Relaxed structures: GeSiO4

Hydrostatic pressure was applied to GeSiO4. The atoms and the lattice relaxed at each pressure.

GeSiO4 (C2), at 3 GPa, relaxed in PBE (VASP):
{"group": "C2", "cell": {"a": 4.792, "b": 8.859, "c": 8.183, "beta": 91.06}, "sites": [["Ge", "4c", 0.1319, 0.3373, 0.1931], ["O", "2a", 0, 0.3795, 0], ["O", "2b", 0, 0.6453, 0.5], ["O", "4c", 0.1148, 0.6952, 0.8151], ["O", "4c", 0.1357, 0.293, 0.6718], ["O", "4c", 0.2112, 0.0033, 0.7322], ["Si", "4c", 0.132, 0.6588, 0.3209]]}

GeSiO4 (C2), at 6 GPa, relaxed in PBE (VASP):
{"group": "C2", "cell": {"a": 4.61, "b": 8.754, "c": 7.997, "beta": 90.72}, "sites": [["Ge", "4c", 0.1519, 0.3392, 0.1916], ["O", "2a", 0, 0.3865, 0], ["O", "2b", 0, 0.6365, 0.5], ["O", "4c", 0.0951, 0.6916, 0.823], ["O", "4c", 0.119, 0.297, 0.6642], ["O", "4c", 0.1724, 0.0038, 0.7334], ["Si", "4c", 0.1514, 0.6569, 0.3215]]}

GeSiO4 (C2), at 12 GPa, relaxed in PBE (VASP):
{"group": "C2", "cell": {"a": 4.337, "b": 8.645, "c": 7.796, "beta": 90.08}, "sites": [["Ge", "4c", 0.1764, 0.6572, 0.8119], ["O", "2a", 0, 0.6041, 0], ["O", "2b", 0, 0.3768, 0.5], ["O", "4c", 0.0718, 0.3124, 0.1682], ["O", "4c", 0.1017, 0.6982, 0.3436], ["O", "4c", 0.1227, 0.9955, 0.2634], ["Si", "4c", 0.1745, 0.3463, 0.6777]]}
